Crystal record: ScBi2InO6 (R-3)

This crystal was modelled from ScBi2AlO6 (R-3; itself made from LaAlO3 by substitution) by replacing Al by In.

PBEsol: plane-wave DFT (VASP), gave the structure
HSE06: hybrid DFT (VASP), at the PBEsol geometry
MACE-MPA-0: machine-learned potential, relaxed for itself
mBJ: DFT with a model potential (VASP), at the PBEsol geometry

Computing times, on virtual CPUs of a shared server
Method | k-points | Work | Runs | Total CPU time
PBEsol (VASP) | 6×6×6 | 4 cells of 10 atoms, relaxed, some with phonons, elastic constants and permittivity | 101 | 13 h
mBJ (VASP) | 6×6×6 | 4 cells of 10 atoms, fixed geometry | 13 | 54 min
HSE06 (VASP) | 3×3×3 | 4 cells of 10 atoms, fixed geometry | 4 | 88 min
MACE-MPA-0 | n/a | 4 cells of 10 atoms, relaxed, some with phonons and elastic constants | 116 | 1.8 min
This crystal was computed as one of a series. A total includes any relaxation, mostly from another method's geometry, and further runs for band edges, spin states, other properties or references, whose cells and meshes can differ.

The HSE06 k-mesh misses a band edge, which was reached by a step of 0.58 eV along the PBEsol bands. Spin-orbit coupling is left out of the properties listed below, though the crystal holds Bi.

The crystal is trigonal (R-3). Its primitive cell in POSCAR format:
ScBi2InO6
1.0
2.8923 -1.6699 -4.9278
-2.8923 -1.6699 -4.9278
0 3.3397 -4.9278
O In Sc Bi
6 1 1 2
Direct
0.7107 0.1626 0.3331
0.3331 0.7107 0.1626
0.1626 0.3331 0.7107
0.2893 0.8374 0.6669
0.8374 0.6669 0.2893
0.6669 0.2893 0.8374
0.5 0.5 0.5
0 0 0
0.7123 0.7123 0.7123
0.2877 0.2877 0.2877

Sc has 6 O at 2.12 Å; In has 6 O at 2.17 Å; Bi has 6 O at 2.34 to 2.43 Å.

Property | Method and value
Band gap (eV) | PBEsol gives 2.65, HSE06 gives 3.90, mBJ gives 3.66
Formation energy (eV/atom) | PBEsol gives −1.927, MACE-MPA-0 gives −1.998
Volume per atom (Å³) | PBEsol gives 14.28, MACE-MPA-0 gives 14.95
Mean static permittivity | PBEsol gives 41.8
Bulk modulus (GPa) | PBEsol gives 98, MACE-MPA-0 gives 91
Harmonic-mean electron mass (m_e) | PBEsol gives 0.544, mBJ gives 0.598

In PBEsol the gap is indirect; the valence edge is mainly O p.

At 0 K, PBEsol finds no imaginary vibration at the zone centre.